Relaxed structures: BaSi2

In BaSi2, one Si atom in 32 was replaced by Cl, Co or Zn. All runs used one cell of 48 atoms, in which the atoms and the lattice relaxed.

BaSi2 (P4332), relaxed in MN15 (VASP):
{"group": "P4_332", "cell": {"a": 6.641}, "sites": [["Ba", "4a", 0.125, 0.125, 0.125], ["Si", "8c", 0.0818, 0.5818, 0.9182]]}

Cl substituting for Si in BaSi2 (P4332), 1 in 32, relaxed in r2SCAN (our DFT code):
{"group": "R3", "cell": {"a": 19.295, "c": 11.626}, "sites": [["Ba", "3a", 0, 0, 0.1581], ["Ba", "9b", 0.0015, 0.6249, 0.6259], ["Ba", "9b", 0.0045, 0.1302, 0.6244], ["Ba", "9b", 0.0425, 0.2077, 0.9581], ["Ba", "9b", 0.1665, 0.4612, 0.9578], ["Ba", "9b", 0.1678, 0.3385, 0.4577], ["Cl", "3a", 0, 0, 0.4875], ["Si", "3a", 0, 0, 0.8362], ["Si", "9b", 0.0267, 0.3891, 0.3878], ["Si", "9b", 0.0274, 0.8037, 0.7208], ["Si", "9b", 0.0307, 0.8709, 0.3792], ["Si", "9b", 0.0547, 0.3614, 0.1919], ["Si", "9b", 0.0555, 0.8546, 0.1879], ["Si", "9b", 0.1377, 0.1101, 0.8574], ["Si", "9b", 0.1387, 0.6973, 0.1944], ["Si", "9b", 0.166, 0.3369, 0.1599], ["Si", "9b", 0.1663, 0.8325, 0.7504], ["Si", "9b", 0.1936, 0.1378, 0.0525]]}

Cl substituting for Si in BaSi2 (P4332), 1 in 32, relaxed in PBEsol (our DFT code):
{"group": "R3", "cell": {"a": 19.042, "c": 11.496}, "sites": [["Ba", "3a", 0, 0, 0.1613], ["Ba", "9b", 0.001, 0.6245, 0.6271], ["Ba", "9b", 0.0054, 0.1305, 0.624], ["Ba", "9b", 0.0425, 0.2072, 0.9581], ["Ba", "9b", 0.1651, 0.4606, 0.9558], ["Ba", "9b", 0.1687, 0.3381, 0.459], ["Cl", "3a", 0, 0, 0.4828], ["Si", "3a", 0, 0, 0.8332], ["Si", "9b", 0.0273, 0.8025, 0.7221], ["Si", "9b", 0.028, 0.3898, 0.3883], ["Si", "9b", 0.031, 0.8739, 0.3803], ["Si", "9b", 0.0552, 0.363, 0.1909], ["Si", "9b", 0.0559, 0.8558, 0.1871], ["Si", "9b", 0.1374, 0.6959, 0.1946], ["Si", "9b", 0.1381, 0.1096, 0.8558], ["Si", "9b", 0.1655, 0.3369, 0.1598], ["Si", "9b", 0.1666, 0.8323, 0.7523], ["Si", "9b", 0.1927, 0.1368, 0.0523]]}

Cl substituting for Si in BaSi2 (P4332), 1 in 32, relaxed in r2SCAN+rVV10 (our DFT code):
{"group": "R3", "cell": {"a": 19.215, "c": 11.581}, "sites": [["Ba", "3a", 0, 0, 0.1576], ["Ba", "9b", 0.0015, 0.625, 0.626], ["Ba", "9b", 0.0046, 0.1303, 0.6244], ["Ba", "9b", 0.0425, 0.2077, 0.958], ["Ba", "9b", 0.1665, 0.4614, 0.9576], ["Ba", "9b", 0.1678, 0.3383, 0.4577], ["Cl", "3a", 0, 0, 0.487], ["Si", "3a", 0, 0, 0.8358], ["Si", "9b", 0.0268, 0.3891, 0.3879], ["Si", "9b", 0.0273, 0.8036, 0.7211], ["Si", "9b", 0.0307, 0.8717, 0.3794], ["Si", "9b", 0.0548, 0.3615, 0.1919], ["Si", "9b", 0.0555, 0.8548, 0.1877], ["Si", "9b", 0.1378, 0.1101, 0.8573], ["Si", "9b", 0.1387, 0.697, 0.1944], ["Si", "9b", 0.166, 0.3369, 0.1598], ["Si", "9b", 0.1664, 0.8325, 0.7508], ["Si", "9b", 0.1935, 0.1376, 0.0525]]}

Co substituting for Si in BaSi2 (P4332), 1 in 32, spin-polarized, relaxed in r2SCAN (our DFT code):
{"group": "R3", "cell": {"a": 19.055, "c": 11.61}, "sites": [["Ba", "3a", 0, 0, 0.1365], ["Ba", "9b", 0.0007, 0.5016, 0.1245], ["Ba", "9b", 0.0417, 0.2074, 0.9596], ["Ba", "9b", 0.0422, 0.7085, 0.9592], ["Ba", "9b", 0.125, 0.0008, 0.6231], ["Ba", "9b", 0.1655, 0.4583, 0.9577], ["Co", "3a", 0, 0, 0.3958], ["Si", "3a", 0, 0, 0.8317], ["Si", "9b", 0.0221, 0.891, 0.3882], ["Si", "9b", 0.0274, 0.3042, 0.7219], ["Si", "9b", 0.0279, 0.8054, 0.7223], ["Si", "9b", 0.0558, 0.3629, 0.1927], ["Si", "9b", 0.056, 0.8605, 0.1982], ["Si", "9b", 0.1389, 0.6937, 0.1939], ["Si", "9b", 0.1394, 0.1109, 0.8613], ["Si", "9b", 0.1663, 0.833, 0.7518], ["Si", "9b", 0.1669, 0.3341, 0.1665], ["Si", "9b", 0.1936, 0.1384, 0.0575]]}

Co substituting for Si in BaSi2 (P4332), 1 in 32, spin-polarized, relaxed in PBEsol (our DFT code):
{"group": "R3", "cell": {"a": 18.818, "c": 11.475}, "sites": [["Ba", "3a", 0, 0, 0.1389], ["Ba", "9b", 0.0005, 0.5012, 0.1243], ["Ba", "9b", 0.0006, 0.6252, 0.626], ["Ba", "9b", 0.042, 0.2071, 0.9599], ["Ba", "9b", 0.1239, 0.0011, 0.6212], ["Ba", "9b", 0.1648, 0.4581, 0.9574], ["Co", "3a", 0, 0, 0.3933], ["Si", "3a", 0, 0, 0.8312], ["Si", "9b", 0.0218, 0.8933, 0.3893], ["Si", "9b", 0.0268, 0.3032, 0.7227], ["Si", "9b", 0.0277, 0.8049, 0.7226], ["Si", "9b", 0.0552, 0.8599, 0.1992], ["Si", "9b", 0.0567, 0.364, 0.1925], ["Si", "9b", 0.1378, 0.692, 0.1928], ["Si", "9b", 0.14, 0.1103, 0.8608], ["Si", "9b", 0.1665, 0.8331, 0.7534], ["Si", "9b", 0.1669, 0.8326, 0.1652], ["Si", "9b", 0.1931, 0.1374, 0.0582]]}

Co substituting for Si in BaSi2 (P4332), 1 in 32, spin-polarized, relaxed in r2SCAN+rVV10 (our DFT code):
{"group": "R3", "cell": {"a": 18.984, "c": 11.568}, "sites": [["Ba", "3a", 0, 0, 0.1367], ["Ba", "9b", 0.0008, 0.5015, 0.1244], ["Ba", "9b", 0.0417, 0.2074, 0.9596], ["Ba", "9b", 0.0421, 0.7085, 0.9592], ["Ba", "9b", 0.1248, 0.0009, 0.6229], ["Ba", "9b", 0.1655, "11/24", 0.9578], ["Co", "3a", 0, 0, 0.396], ["Si", "3a", 0, 0, 0.8317], ["Si", "9b", 0.0222, 0.8911, 0.3884], ["Si", "9b", 0.0273, 0.304, 0.722], ["Si", "9b", 0.0278, 0.8054, 0.7224], ["Si", "9b", 0.0559, 0.3631, 0.1926], ["Si", "9b", 0.0561, 0.8606, 0.1983], ["Si", "9b", 0.1387, 0.6936, 0.1937], ["Si", "9b", 0.1395, 0.1109, 0.8613], ["Si", "9b", 0.1664, 0.833, 0.752], ["Si", "9b", 0.1669, 0.3341, 0.1663], ["Si", "9b", 0.1935, 0.1384, 0.0577]]}

Zn substituting for Si in BaSi2 (P4332), 1 in 32, relaxed in r2SCAN (our DFT code):
{"group": "R3", "cell": {"a": 19.102, "c": 11.637}, "sites": [["Ba", "3a", 0, 0, 0.1135], ["Ba", "9b", 0.0416, 0.2088, 0.9593], ["Ba", "9b", 0.0429, 0.7085, 0.96], ["Ba", "9b", 0.1279, 0.0003, 0.6246], ["Ba", "9b", 0.1657, 0.8323, 0.458], ["Ba", "9b", 0.168, 0.4598, 0.9609], ["Si", "3a", 0, 0, 0.8264], ["Si", "9b", 0.0008, 0.4997, 0.8328], ["Si", "9b", 0.0274, 0.8859, 0.3918], ["Si", "9b", 0.0275, 0.3046, 0.722], ["Si", "9b", 0.028, 0.8046, 0.7236], ["Si", "9b", 0.0551, 0.3613, 0.1937], ["Si", "9b", 0.0562, 0.8629, 0.1966], ["Si", "9b", 0.1365, 0.6949, 0.196], ["Si", "9b", 0.1388, 0.1107, 0.8603], ["Si", "9b", 0.167, 0.3341, 0.7519], ["Si", "9b", 0.1934, 0.1378, 0.0569], ["Zn", "3a", 0, 0, 0.3946]]}

Zn substituting for Si in BaSi2 (P4332), 1 in 32, relaxed in PBEsol (our DFT code):
{"group": "R3", "cell": {"a": 18.876, "c": 11.505}, "sites": [["Ba", "3a", 0, 0, 0.1121], ["Ba", "9b", 0.0416, 0.2088, 0.9594], ["Ba", "9b", 0.0429, 0.7085, 0.9601], ["Ba", "9b", 0.1275, 0.0003, 0.6244], ["Ba", "9b", 0.1659, 0.8324, 0.4579], ["Ba", "9b", 0.1683, 0.46, 0.9611], ["Si", "3a", 0, 0, 0.8249], ["Si", "9b", 0.001, 0.4998, 0.8313], ["Si", "9b", 0.027, 0.3035, 0.7224], ["Si", "9b", 0.0276, 0.8037, 0.7243], ["Si", "9b", 0.0284, 0.8867, 0.3926], ["Si", "9b", 0.0556, 0.3623, 0.1931], ["Si", "9b", 0.0564, 0.8638, 0.1961], ["Si", "9b", 0.1355, 0.6944, 0.1957], ["Si", "9b", 0.1392, 0.1101, 0.86], ["Si", "9b", 0.1669, 0.3341, 0.7533], ["Si", "9b", 0.193, 0.1369, 0.0574], ["Zn", "3a", 0, 0, 0.3953]]}

Zn substituting for Si in BaSi2 (P4332), 1 in 32, relaxed in SG4 (VASP):
{"group": "R3", "cell": {"a": 18.819, "c": 11.471}, "sites": [["Ba", "3a", 0, 0, 0.1119], ["Ba", "9b", 0.0415, 0.2088, 0.9593], ["Ba", "9b", 0.043, 0.7085, 0.9602], ["Ba", "9b", 0.1275, 0.0004, 0.6243], ["Ba", "9b", 0.1659, 0.8323, 0.458], ["Ba", "9b", 0.168, 0.4598, 0.9611], ["Si", "3a", 0, 0, 0.8251], ["Si", "9b", 0.0011, 0.4998, 0.8315], ["Si", "9b", 0.0271, 0.3036, 0.7224], ["Si", "9b", 0.0277, 0.8039, 0.7243], ["Si", "9b", 0.0283, 0.8863, 0.3925], ["Si", "9b", 0.0555, 0.3621, 0.1932], ["Si", "9b", 0.0563, 0.8636, 0.1961], ["Si", "9b", 0.1355, 0.6946, 0.1959], ["Si", "9b", 0.1391, 0.1101, 0.8601], ["Si", "9b", 0.1669, 0.3341, 0.753], ["Si", "9b", 0.1931, 0.137, 0.0573], ["Zn", "3a", 0, 0, 0.3951]]}

Zn substituting for Si in BaSi2 (P4332), 1 in 32, relaxed in r2SCAN+rVV10 (our DFT code):
{"group": "R3", "cell": {"a": 19.03, "c": 11.592}, "sites": [["Ba", "3a", 0, 0, 0.114], ["Ba", "9b", 0.0416, 0.2087, 0.9593], ["Ba", "9b", 0.0429, 0.7085, 0.96], ["Ba", "9b", 0.1277, 0.0003, 0.6243], ["Ba", "9b", 0.1658, 0.8323, 0.4581], ["Ba", "9b", 0.1679, 0.4598, 0.9609], ["Si", "3a", 0, 0, 0.8262], ["Si", "9b", 0.0009, 0.4998, 0.8326], ["Si", "9b", 0.0275, 0.3044, 0.722], ["Si", "9b", 0.0275, 0.8861, 0.392], ["Si", "9b", 0.028, 0.8044, 0.7237], ["Si", "9b", 0.0551, 0.3614, 0.1936], ["Si", "9b", 0.0563, 0.863, 0.1965], ["Si", "9b", 0.1364, 0.6948, 0.196], ["Si", "9b", 0.1389, 0.1106, 0.8603], ["Si", "9b", 0.167, 0.3341, 0.752], ["Si", "9b", 0.1933, 0.1377, 0.057], ["Zn", "3a", 0, 0, 0.3949]]}

Zn substituting for Si in BaSi2 (P4332), 1 in 32, relaxed in HSE06 (our DFT code):
{"group": "R3", "cell": {"a": 19.048, "c": 11.6}, "sites": [["Ba", "3a", 0, 0, 0.1105], ["Ba", "9b", 0.0417, 0.2092, 0.9594], ["Ba", "9b", 0.0431, 0.7085, 0.9605], ["Ba", "9b", 0.1285, 0.0001, 0.6245], ["Ba", "9b", 0.1657, 0.8321, 0.4581], ["Ba", "9b", 0.1684, 0.4604, 0.9612], ["Si", "3a", 0, 0, 0.8245], ["Si", "9b", 0.0008, 0.4997, 0.8318], ["Si", "9b", 0.0272, 0.3041, 0.7226], ["Si", "9b", 0.0278, 0.8037, 0.7242], ["Si", "9b", 0.0283, 0.8852, 0.3925], ["Si", "9b", 0.0552, 0.3618, 0.1935], ["Si", "9b", 0.0564, 0.8633, 0.1961], ["Si", "9b", 0.1355, 0.6947, 0.1963], ["Si", "9b", 0.1391, 0.1105, 0.8596], ["Si", "9b", 0.167, 0.3343, 0.753], ["Si", "9b", 0.193, 0.1371, 0.057], ["Zn", "3a", 0, 0, 0.3944]]}
